Relaxed structures: NaInW2O8

The Na and In atoms of NaInW2O8 were arranged in different patterns on the sites that they share. All patterns used one cell of 24 atoms with 4 of these sites, and the atoms and the lattice relaxed.

NaInW2O8 (P2/c), P2/c order with 0% unlike pairs, relaxed in LDA (VASP):
{"group": "P2/c", "cell": {"a": 9.959, "b": 5.76, "c": 5.005, "beta": 90.96}, "sites": [["In", "2f", 0.5, 0.3138, 0.25], ["Na", "2e", 0, 0.3213, 0.25], ["O", "4g", 0.1375, 0.3737, 0.6186], ["O", "4g", 0.1628, 0.0956, 0.0648], ["O", "4g", 0.3654, 0.1021, 0.4487], ["O", "4g", 0.3829, 0.3791, 0.8953], ["W", "4g", 0.253, 0.1778, 0.7541]]}

NaInW2O8 (P2/c), P2/c order with 100% unlike pairs, relaxed in LDA (VASP):
{"group": "P2/c", "cell": {"a": 5.014, "b": 5.813, "c": 10.835, "beta": 116.44}, "sites": [["In", "2e", 0, 0.1857, 0.75], ["Na", "2f", 0.5, 0.1719, 0.25], ["O", "4g", 0.1575, 0.4024, 0.1067], ["O", "4g", 0.2283, 0.1465, 0.628], ["O", "4g", 0.2538, 0.1082, 0.3785], ["O", "4g", 0.3336, 0.4011, 0.8987], ["W", "4g", 0.2356, 0.3238, 0.4922]]}

NaInW2O8 (P2), relaxed in LDA (VASP):
{"group": "P2", "cell": {"a": 4.896, "b": 5.776, "c": 5.011, "beta": 91.11}, "sites": [["In", "1a", 0, 0.668, 0], ["Na", "1b", 0, 0.3046, 0.5], ["O", "2e", 0.2503, 0.3773, 0.8712], ["O", "2e", 0.2509, 0.6311, 0.3534], ["O", "2e", 0.2804, 0.8911, 0.8119], ["O", "2e", 0.3103, 0.0911, 0.3062], ["W", "1c", 0.5, 0.1777, 0], ["W", "1d", 0.5, 0.8251, 0.5]]}
